Relaxed structures: Ge2ZrTiO6

In Ge2ZrTiO6, every Ti atom was replaced by Si or Hf. Each began in the structure of Ge2ZrTiO6, and the atoms and the lattice relaxed within its symmetry.

Ge2ZrTiO6 (Pmm2), unstable to distortion according to a learned potential, relaxed in r2SCAN (VASP):
{"group": "Pmm2", "cell": {"a": 3.882, "b": 7.695, "c": 4.45}, "sites": [["Ge", "2g", 0, 0.2584, 0.7998], ["O", "1a", 0, 0, 0.5472], ["O", "1b", 0, 0.5, 0.5468], ["O", "1c", 0.5, 0, 0.979], ["O", "1d", 0.5, 0.5, 0.0315], ["O", "2h", 0.5, 0.2609, 0.5489], ["Ti", "1d", 0.5, 0.5, 0.4146], ["Zr", "1c", 0.5, 0, 0.4033]]}

Ge2ZrSiO6 (Pmm2), unstable to distortion according to a learned potential, relaxed in r2SCAN (VASP):
{"group": "Pmm2", "cell": {"a": 3.849, "b": 7.172, "c": 4.468}, "sites": [["Ge", "2g", 0, 0.2742, 0.8181], ["O", "1a", 0, 0, 0.5433], ["O", "1b", 0, 0.5, 0.5217], ["O", "1c", 0.5, 0, 0.9781], ["O", "1d", 0.5, 0.5, 0.0463], ["O", "2h", 0.5, 0.2844, 0.5463], ["Si", "1d", 0.5, 0.5, 0.4019], ["Zr", "1c", 0.5, 0, 0.3994]]}

Ge2ZrHfO6 (Pmm2), unstable to distortion according to a learned potential, relaxed in r2SCAN (VASP):
{"group": "Pmm2", "cell": {"a": 4.015, "b": 8.035, "c": 4.275}, "sites": [["Ge", "2g", 0, 0.252, 0.8048], ["Hf", "1d", 0.5, 0.5, 0.432], ["O", "1a", 0, 0, 0.5495], ["O", "1b", 0, 0.5, 0.5428], ["O", "1c", 0.5, 0, 0.9811], ["O", "1d", 0.5, 0.5, 0.9851], ["O", "2h", 0.5, 0.2521, 0.5461], ["Zr", "1c", 0.5, 0, 0.4274]]}

Ge2ZrSiO6 (Pmm2), held on the lattice of Ge2ZrTiO6, relaxed in r2SCAN (VASP):
{"group": "Pmm2", "cell": {"a": 3.882, "b": 7.694, "c": 4.451}, "sites": [["Ge", "2g", 0, 0.2848, 0.8067], ["O", "1a", 0, 0, 0.5438], ["O", "1b", 0, 0.5, 0.5291], ["O", "1c", 0.5, 0, 0.9946], ["O", "1d", 0.5, 0.5, 0.0453], ["O", "2h", 0.5, 0.291, 0.5368], ["Si", "1d", 0.5, 0.5, 0.4033], ["Zr", "1c", 0.5, 0, 0.4164]]}
